Crystal record: ZrPtS2Se2 (Pm)

The starting structure is that of PtSe2 (P-3m1), with half of the Se replaced by S and half of the Pt replaced by Zr in one ordered arrangement.

Structure relaxed by rev-vdW-DF2 in the program VASP. Also run on that structure: the hybrid HSE06@PBE (GPAW), GLLB-SC (GPAW) and LDA (GPAW).

Computing times, on virtual CPUs of a shared server
Method | k-points | One run
rev-vdW-DF2 (VASP) | 5×7×4 | not given
LDA (GPAW) | 5×7×4 | 90 s on 2 CPUs
GLLB-SC (GPAW) | 5×7×4 | 80 s on 2 CPUs
HSE06@PBE (GPAW) | 3×4×3 | 87 s on 2 CPUs
One run is the wall time to compute the 6-atom cell from scratch, at fixed geometry with those k-points, plus any analysis of its bands, orbitals and charges, which differs between methods.

Spin-orbit coupling is left out of the properties listed below, though the crystal holds Pt. The formation energy's elemental references include the S8 molecule.

data_ZrPtS2Se2
_symmetry_space_group_name_H-M 'Pm'
_symmetry_Int_Tables_number 6
_cell_length_a 5.919
_cell_length_b 3.681
_cell_length_c 6.006
_cell_angle_alpha 90
_cell_angle_beta 92.14
_cell_angle_gamma 90
loop_
_atom_site_label
_atom_site_fract_x
_atom_site_fract_y
_atom_site_fract_z
S1 0.2654 0.5 0.1463
S2 0.2309 0 0.688
Se1 0.7124 0 0.3303
Se2 0.7686 0.5 0.8519
Zr1 0.0138 0.5 0.4602
Pt1 0.0088 0 0.0234

Band gap (eV): rev-vdW-DF2 gives 0.39, HSE06@PBE gives 0.86, GLLB-SC gives 0.66, LDA gives 0.33
Formation energy (eV/atom): rev-vdW-DF2 gives −0.910
Volume per atom (Å³): rev-vdW-DF2 gives 21.79
Harmonic-mean hole mass (m_e): GLLB-SC gives 0.61, LDA gives 0.71

In rev-vdW-DF2 the gap is indirect; the valence edge is mainly Se p and S p; the conduction edge is mainly Pt d and Se p.